Crystal record: Hg2CuSbS4 (I-42m)

This crystal was modelled from Ag2CuSbS4 (I-42m) by replacing Ag by Hg.

Method
r2SCAN: meta-GGA DFT, gave the structure
HSE06: hybrid DFT, relaxed for itself
PBEsol: plane-wave DFT, relaxed for itself

Computing times, on virtual CPUs of a shared AMD EPYC server
Method | k-points | One run
r2SCAN | 7×7×7 | 1.7 min on 1 CPU
PBEsol | 7×7×7 | 68 s on 1 CPU
r2SCAN+SOC | 7×7×7 | 1.8 min on 2 CPUs
HSE06 | 7×7×7 | 1.9 min on 8 CPUs
One run is the wall time to compute the 8-atom cell from scratch, at fixed geometry with those k-points, plus any analysis of its bands, orbitals and charges, which differs between methods.

A machine-learned potential finds that this structure, once disturbed, distorts and gains at least 12 meV per atom. Spin-orbit coupling is left out of the properties listed below, though the crystal holds Hg and Sb. The formation energy's elemental references include the S8 molecule.

Structure
The crystal is tetragonal (I-42m). Its primitive cell in JSON:
{"lattice_angstrom": [[0.0, -5.8785, 0.0], [-5.8785, 0.0, 0.0], [2.9392, -2.9392, -5.7133]], "species": ["S", "S", "S", "S", "Cu", "Hg", "Hg", "Sb"], "fractional": [[0.3403, 0.6597, 0.7646], [0.1049, 0.3403, 0.2354], [0.8951, 0.1049, 0.7646], [0.6597, 0.8951, 0.2354], [0.0, 0.0, 0.0], [0.25, 0.25, 0.5], [0.75, 0.75, 0.5], [0.5, 0.5, 0.0]]}

Stability
At 0 K, r2SCAN finds no imaginary vibration at the zone centre, though PBEsol finds it unstable against strain.

Properties
Property | Method and value
Band gap (eV) | r2SCAN gives 0.56, HSE06 gives 1.20, PBEsol gives 0.39
Formation energy (eV/atom) | r2SCAN gives −0.178, HSE06 gives −0.167, PBEsol gives −0.151
Volume per atom (Å³) | r2SCAN gives 24.68, HSE06 gives 24.87, PBEsol gives 24.01
Harmonic-mean electron mass (m_e) | r2SCAN gives 0.464, PBEsol gives 0.447

In r2SCAN the gap is indirect; the valence edge is mainly S p; the conduction edge is mainly Sb p and S p.